Relaxed structures: MnCoBi3

In MnCoBi3, every Bi atom was replaced by As or Sb. Each began in the structure of MnCoBi3, and the atoms and the lattice relaxed within its symmetry.

MnCoBi3 (Cmmm), spin-polarized, relaxed in rev-vdW-DF2 (VASP):
{"group": "Cmmm", "cell": {"a": 8.883, "b": 13.468, "c": 3.927}, "sites": [["Bi", "4i", 0, 0.3492, 0], ["Bi", "8q", 0.1878, 0.1214, 0.5], ["Co", "4g", 0.2079, 0.5, 0], ["Mn", "2a", 0, 0, 0], ["Mn", "2c", 0, 0.5, 0.5]]}

MnCoSb3 (Cmmm), held on the lattice of MnCoBi3, spin-polarized, relaxed in rev-vdW-DF2 (VASP):
{"group": "Cmmm", "cell": {"a": 8.884, "b": 13.465, "c": 3.926}, "sites": [["Co", "4g", 0.2065, 0.5, 0], ["Mn", "2a", 0, 0, 0], ["Mn", "2c", 0, 0.5, 0.5], ["Sb", "4i", 0, 0.3595, 0], ["Sb", "8q", 0.1897, 0.1126, 0.5]]}
